Relaxed structures: Sr4GeS5

One point defect at a time was put into Sr4GeS5: S vacancy (6-fold site); Ge vacancy. The perfect cell has 40 atoms. Its lattice was held, and the atoms relaxed.

Sr4GeS5 (I4), relaxed in PBEsol:
{"group": "I4", "cell": {"a": 9.286, "c": 5.93}, "sites": [["Ge", "2a", 0, 0, 0.469], ["S", "2a", 0, 0, 0.066], ["S", "8c", 0.0968, 0.2921, 0.4979], ["Sr", "8c", 0.1001, 0.2993, 0.9994]]}

Sr4GeS5 (I4), relaxed in r2SCAN:
{"group": "I4", "cell": {"a": 9.417, "c": 6.005}, "sites": [["Ge", "2a", 0, 0, 0.4646], ["S", "2a", 0, 0, 0.0729], ["S", "8c", 0.0977, 0.2942, 0.4975], ["Sr", "8c", 0.101, 0.2999, 0.9992]]}

A neutral S vacancy (6-fold site) in Sr4GeS5 (I4), 40-atom cell, relaxed in HSE06:
39
Lattice="-9.4013 0 -5.9991 9.4013 0 -5.9991 0 -9.4013 5.9991" pbc="T T T"
S 0.942 -2.744 -8.982
S -3.025 -0.974 -8.998
Ge 0.508 -0.015 -8.847
S 0.039 -0.007 -6.497
S 1.883 -5.662 -5.968
S -1.934 -3.78 -5.998
Sr 0.959 -2.81 -5.973
S 3.746 -1.856 -5.994
S -5.694 -1.813 -5.955
Sr -2.845 -0.969 -6.027
Sr 6.539 -0.959 -5.965
Sr -0.943 -6.56 -5.946
Ge -4.703 -4.873 -5.801
Ge 4.884 -4.824 -5.779
S -4.698 -4.767 -3.442
S 4.729 -4.788 -3.419
Sr -3.699 -7.556 -2.984
Sr 5.77 -7.516 -2.994
S -0.944 -6.526 -2.987
Sr -7.504 -5.606 -2.963
Sr 1.845 -5.633 -3.004
Sr -1.896 -3.709 -3.016
Sr 7.503 -3.668 -2.97
S 0.913 -2.861 -2.973
Sr -5.643 -1.948 -2.986
Sr 3.68 -1.94 -2.985
S -2.917 -0.911 -2.991
Sr -6.642 -8.447 -0.003
S -3.8 -7.398 0.044
S 5.545 -7.387 0.004
Sr -0.898 -6.609 -0.047
S 1.966 -5.628 0.018
S -1.99 -3.827 0.044
Sr 0.947 -2.793 -0.007
Sr 2.764 -8.487 0.051
S 2.639 -8.478 3.046
S -0.858 -6.658 3.012
Ge 0.119 -9.185 3.178
S -0.031 -9.362 5.527

A neutral S vacancy (6-fold site) in Sr4GeS5 (I4), 40-atom cell, relaxed in PBEsol:
39
Lattice="-9.2864 0 -5.9295 9.2864 0 -5.9295 0 -9.2864 5.9295" pbc="T T T"
S 0.931 -2.726 -8.882
S -2.946 -0.962 -8.891
Sr -2.785 -0.931 -5.96
Sr -0.928 -6.503 -5.905
S 1.917 -5.569 -5.898
S -1.946 -3.748 -5.92
Sr 0.92 -2.767 -5.93
S -5.58 -1.893 -5.886
S 3.716 -1.914 -5.924
Sr 6.486 -0.934 -5.893
Ge -4.634 -4.669 -5.746
Ge 4.68 -4.684 -5.734
S -4.642 -4.676 -3.354
S 4.64 -4.697 -3.342
Sr -3.679 -7.463 -2.96
Sr 5.673 -7.412 -2.964
S -0.889 -6.526 -2.957
Sr 1.843 -5.547 -2.954
Sr -1.882 -3.697 -2.962
Sr 7.413 -3.651 -2.958
Sr -5.566 -1.914 -2.95
Sr 3.654 -1.91 -2.952
S -2.809 -0.899 -2.959
Sr -7.418 -5.551 -2.949
S 0.874 -2.759 -2.949
Ge 0.42 -9.17 -2.832
S 0.041 -9.273 -0.454
Sr -6.535 -8.368 -0.004
S -3.765 -7.342 0.027
S 5.508 -7.335 -0.007
Sr -0.908 -6.519 -0.02
S 1.936 -5.552 0.011
S -1.957 -3.761 0.021
Sr 0.911 -2.775 0.015
Sr 2.76 -8.373 0.052
S 2.641 -8.396 3.001
S -0.871 -6.565 2.975
Ge 0.073 -9.207 3.13
S -0.011 -9.277 5.511

A neutral S vacancy (6-fold site) in Sr4GeS5 (I4), 40-atom cell, relaxed in r2SCAN:
39
Lattice="-9.4167 0 -6.0051 9.4167 0 -6.0051 0 -9.4167 6.0051" pbc="T T T"
S 0.947 -2.751 -8.988
S -3.029 -0.976 -9.006
Ge 0.544 -0.057 -8.867
S 0.038 -0.018 -6.525
S 1.868 -5.675 -5.976
S -1.947 -3.787 -6.003
Sr 0.96 -2.817 -5.972
S 3.749 -1.852 -5.999
S -5.706 -1.808 -5.961
Sr -2.85 -0.964 -6.033
Sr 6.551 -0.954 -5.968
Sr -0.951 -6.577 -5.947
Ge -4.681 -4.879 -5.802
Ge 4.916 -4.832 -5.783
S -4.703 -4.769 -3.444
S 4.737 -4.792 -3.424
Sr -3.711 -7.566 -2.983
Sr 5.773 -7.526 -2.994
S -0.961 -6.521 -2.991
Sr -7.513 -5.614 -2.967
Sr 1.845 -5.649 -3.005
Sr -1.901 -3.71 -3.014
Sr 7.511 -3.675 -2.971
S 0.917 -2.879 -2.978
Sr -5.648 -1.952 -2.986
Sr 3.685 -1.944 -2.986
S -2.923 -0.91 -2.995
Sr -0.901 -6.628 -0.05
Sr -6.659 -8.459 0.006
S -3.806 -7.415 0.046
S 5.555 -7.404 0.006
S 1.947 -5.644 0.017
S -1.992 -3.832 0.047
Sr 0.948 -2.8 -0.011
Sr 2.763 -8.5 0.052
S -0.864 -6.659 3.015
S 2.655 -8.485 3.051
Ge 0.118 -9.175 3.175
S -0.034 -9.378 5.52

A neutral Ge vacancy in Sr4GeS5 (I4), 40-atom cell, relaxed in HSE06:
{"group": "I4", "cell": {"a": 13.295, "c": 11.998}, "sites": [["Ge", "2a", 0, 0, 0.2503], ["Ge", "4b", 0, 0.5, 0.4842], ["S", "2a", 0, 0, 0.0576], ["S", "2a", 0, 0, 0.4429], ["S", "4b", 0, 0.5, 0.2881], ["S", "8c", 0.0902, 0.823, 0.2503], ["S", "8c", 0.0977, 0.3045, 0.9982], ["S", "8c", 0.098, 0.3046, 0.5028], ["S", "8c", 0.1058, 0.7935, 0.7501], ["Sr", "8c", 0.0955, 0.2956, 0.7514], ["Sr", "8c", 0.0968, 0.2988, 0.2513], ["Sr", "8c", 0.1001, 0.7995, 0.5034], ["Sr", "8c", 0.1002, 0.7996, 0.9971]]}

A neutral Ge vacancy in Sr4GeS5 (I4), 40-atom cell, relaxed in PBEsol:
{"group": "I4", "cell": {"a": 13.133, "c": 11.859}, "sites": [["Ge", "2a", 0, 0, 0.2503], ["Ge", "4b", 0, 0.5, 0.486], ["S", "2a", 0, 0, 0.0542], ["S", "2a", 0, 0, 0.4465], ["S", "4b", 0, 0.5, 0.2848], ["S", "8c", 0.0911, 0.822, 0.2504], ["S", "8c", 0.0973, 0.3055, 0.9987], ["S", "8c", 0.0976, 0.3056, 0.5026], ["S", "8c", 0.1048, 0.7943, 0.7502], ["Sr", "8c", 0.0967, 0.3001, 0.2513], ["Sr", "8c", 0.0969, 0.2971, 0.7514], ["Sr", "8c", 0.1002, 0.8, 0.5041], ["Sr", "8c", 0.1003, 0.8002, 0.9966]]}

A neutral Ge vacancy in Sr4GeS5 (I4), 40-atom cell, relaxed in r2SCAN:
{"group": "I4", "cell": {"a": 13.317, "c": 12.01}, "sites": [["Ge", "2a", 0, 0, 0.2503], ["Ge", "4b", 0, 0.5, 0.4838], ["S", "2a", 0, 0, 0.0565], ["S", "2a", 0, 0, 0.4441], ["S", "4b", 0, 0.5, 0.288], ["S", "8c", 0.0909, 0.8215, 0.2503], ["S", "8c", 0.0981, 0.3041, 0.9985], ["S", "8c", 0.0983, 0.3043, 0.5026], ["S", "8c", 0.105, 0.7938, 0.7502], ["Sr", "8c", 0.0965, 0.296, 0.7513], ["Sr", "8c", 0.097, 0.2994, 0.2512], ["Sr", "8c", 0.0998, 0.7996, 0.5038], ["Sr", "8c", 0.0999, 0.7997, 0.9969]]}
